Relaxed structures: CaNiSi2

The crystal structure of CaNiSi2 was changed from Cmcm to Cmmm, P63/mmc or R-3m. The composition was held, and the atoms and the lattice relaxed within each structure's symmetry.

CaNiSi2 (Cmcm), relaxed in PBEsol (our DFT code):
{"group": "Cmcm", "cell": {"a": 4.044, "b": 16.669, "c": 3.886}, "sites": [["Ca", "4c", 0, 0.1078, 0.75], ["Ni", "4c", 0, 0.3226, 0.75], ["Si", "4c", 0, 0.2491, 0.25], ["Si", "4c", 0, 0.4588, 0.75]]}

CaNiSi2 (Cmcm), relaxed in LDA (VASP):
{"group": "Cmcm", "cell": {"a": 4.006, "b": 16.516, "c": 3.863}, "sites": [["Ca", "4c", 0, 0.1079, 0.75], ["Ni", "4c", 0, 0.3225, 0.75], ["Si", "4c", 0, 0.2491, 0.25], ["Si", "4c", 0, 0.4587, 0.75]]}

CaNiSi2 (Cmcm), relaxed in TM (VASP):
{"group": "Cmcm", "cell": {"a": 4.037, "b": 16.709, "c": 3.88}, "sites": [["Ca", "4c", 0, 0.1078, 0.25], ["Ni", "4c", 0, 0.3228, 0.25], ["Si", "4c", 0, 0.2491, 0.75], ["Si", "4c", 0, 0.4594, 0.25]]}

CaNiSi2 (Cmcm), relaxed in HSE06 (our DFT code):
{"group": "Cmcm", "cell": {"a": 4.074, "b": 16.787, "c": 3.892}, "sites": [["Ca", "4c", 0, 0.108, 0.25], ["Ni", "4c", 0, 0.3219, 0.25], ["Si", "4c", 0, 0.2492, 0.75], ["Si", "4c", 0, 0.4594, 0.25]]}

CaNiSi2 (Cmcm), relaxed in HISS (our DFT code):
{"group": "Cmcm", "cell": {"a": 4.056, "b": 16.775, "c": 3.871}, "sites": [["Ca", "4c", 0, 0.1083, 0.75], ["Ni", "4c", 0, 0.3221, 0.75], ["Si", "4c", 0, 0.2492, 0.25], ["Si", "4c", 0, 0.4597, 0.75]]}

CaNiSi2 (Cmmm), unstable to distortion according to a learned potential, relaxed in PBEsol (our DFT code):
{"group": "Cmmm", "cell": {"a": 3.912, "b": 16.597, "c": 4.041}, "sites": [["Ca", "4i", 0, 0.3548, 0], ["Ni", "4j", 0, 0.0735, 0.5], ["Si", "2a", 0, 0, 0], ["Si", "2c", 0, 0.5, 0.5], ["Si", "4j", 0, 0.2094, 0.5]]}

CaNiSi2 (Cmmm), unstable to distortion according to a learned potential, relaxed in TM (VASP):
{"group": "Cmmm", "cell": {"a": 3.908, "b": 16.635, "c": 4.034}, "sites": [["Ca", "4i", 0, 0.3549, 0], ["Ni", "4j", 0, 0.0737, 0.5], ["Si", "2a", 0, 0, 0], ["Si", "2c", 0, 0.5, 0.5], ["Si", "4j", 0, 0.2099, 0.5]]}

CaNiSi2 (Cmmm), unstable to distortion according to a learned potential, relaxed in HSE06 (our DFT code):
{"group": "Cmmm", "cell": {"a": 3.921, "b": 16.68, "c": 4.075}, "sites": [["Ca", "4i", 0, 0.3552, 0], ["Ni", "4j", 0, 0.0727, 0.5], ["Si", "2a", 0, 0, 0], ["Si", "2c", 0, 0.5, 0.5], ["Si", "4j", 0, 0.2097, 0.5]]}

CaNiSi2 (Cmmm), unstable to distortion according to a learned potential, relaxed in HISS (our DFT code):
{"group": "Cmmm", "cell": {"a": 3.904, "b": 16.633, "c": 4.06}, "sites": [["Ca", "4i", 0, 0.3554, 0], ["Ni", "4j", 0, 0.0725, 0.5], ["Si", "2a", 0, 0, 0], ["Si", "2c", 0, 0.5, 0.5], ["Si", "4j", 0, 0.2099, 0.5]]}

CaNiSi2 (P63/mmc), relaxed in PBEsol (our DFT code):
{"group": "P6_3/mmc", "cell": {"a": 3.848, "c": 10.494}, "sites": [["Ca", "2c", "1/3", "2/3", 0.25], ["Ni", "2a", 0, 0, 0], ["Si", "4f", "1/3", "2/3", 0.5632]]}

CaNiSi2 (P63/mmc), relaxed in TM (VASP):
{"group": "P6_3/mmc", "cell": {"a": 3.855, "c": 10.463}, "sites": [["Ca", "2c", "1/3", "2/3", 0.25], ["Ni", "2a", 0, 0, 0], ["Si", "4f", "1/3", "2/3", 0.5622]]}

CaNiSi2 (P63/mmc), relaxed in HSE06 (our DFT code):
{"group": "P6_3/mmc", "cell": {"a": 3.852, "c": 10.8}, "sites": [["Ca", "2c", "1/3", "2/3", 0.25], ["Ni", "2a", 0, 0, 0], ["Si", "4f", "1/3", "2/3", 0.5609]]}

CaNiSi2 (P63/mmc), relaxed in HISS (our DFT code):
{"group": "P6_3/mmc", "cell": {"a": 3.838, "c": 10.816}, "sites": [["Ca", "2c", "1/3", "2/3", 0.25], ["Ni", "2a", 0, 0, 0], ["Si", "4f", "1/3", "2/3", 0.5596]]}

CaNiSi2 (R-3m), relaxed in PBEsol (our DFT code):
{"group": "R-3m", "cell": {"a": 3.848, "c": 15.929}, "sites": [["Ca", "3a", 0, 0, 0], ["Ni", "3b", 0, 0, 0.5], ["Si", "6c", 0, 0, 0.2084]]}

CaNiSi2 (R-3m), relaxed in LDA (VASP):
{"group": "R-3m", "cell": {"a": 3.819, "c": 15.732}, "sites": [["Ca", "3a", 0, 0, 0], ["Ni", "3b", 0, 0, 0.5], ["Si", "6c", 0, 0, 0.209]]}

CaNiSi2 (R-3m), relaxed in TM (VASP):
{"group": "R-3m", "cell": {"a": 3.855, "c": 15.86}, "sites": [["Ca", "3a", 0, 0, 0], ["Ni", "3b", 0, 0, 0.5], ["Si", "6c", 0, 0, 0.2079]]}

CaNiSi2 (R-3m), relaxed in HSE06 (our DFT code):
{"group": "R-3m", "cell": {"a": 3.86, "c": 16.239}, "sites": [["Ca", "3a", 0, 0, 0], ["Ni", "3b", 0, 0, 0.5], ["Si", "6c", 0, 0, 0.2069]]}

CaNiSi2 (R-3m), relaxed in HISS (our DFT code):
{"group": "R-3m", "cell": {"a": 3.848, "c": 16.245}, "sites": [["Ca", "3a", 0, 0, 0], ["Ni", "3b", 0, 0, 0.5], ["Si", "6c", 0, 0, 0.2061]]}
